MgNb3 (Pm-3n)

The starting structure is that of Ta3Sn (Pm-3n), with Ta replaced by Nb and Sn replaced by Mg.

VASP relaxed the cell in PBEsol, with PBE PAW potentials (Mg, Nb_sv), a 450 eV cutoff, Gaussian smearing of 0.1 eV. That geometry also served for r2SCAN (GPAW). A copy was also relaxed with the machine-learned potential PET-OMAD-S.

Computing times, on virtual CPUs of a shared server
Method | k-points | One run
PBEsol (VASP) | 7×7×7 | not given
r2SCAN (GPAW) | 7×7×7 | 3.1 min on 2 CPUs
PET-OMAD-S | n/a | under 1 s on 1 CPU
One run is the wall time to compute the 8-atom cell from scratch, at fixed geometry with those k-points, plus any analysis of its bands, orbitals and charges, which differs between methods.

A machine-learned potential finds that this structure, once disturbed, distorts and gains at least 9 meV per atom. The density of states is a broadened average over interpolated bands, and can be 20% or more from the value at the Fermi level itself. PBEsol: This metal's phonons change too much with the k-mesh or smearing to give.

Method | Formation energy (eV/atom) | Volume per atom (Å³) | Bulk modulus (GPa) | Density of states at E_F (states/eV per atom)
PBEsol | 0.283 | 17.84 | n/a | 1.51
PET-OMAD-S | 0.239 | 17.75 | 128 | n/a
r2SCAN | n/a | n/a | n/a | 1.30

It has no band gap in PBEsol, and the states at the Fermi level are mainly Nb d.

At 0 K, PBEsol finds it unstable, with imaginary vibration at the zone centre (down to 46i cm⁻¹). In PBEsol it is unstable against its elements.

The crystal is cubic (Pm-3n). Its primitive cell in extended XYZ format, in Å:
8
Lattice="5.226 0 0 0 5.226 0 0 0 5.226" pbc="T T T"
Mg 0 0 0
Mg 2.613 2.613 2.613
Nb 1.306 0 2.613
Nb 3.919 0 2.613
Nb 0 2.613 1.306
Nb 0 2.613 3.919
Nb 2.613 3.919 0
Nb 2.613 1.306 0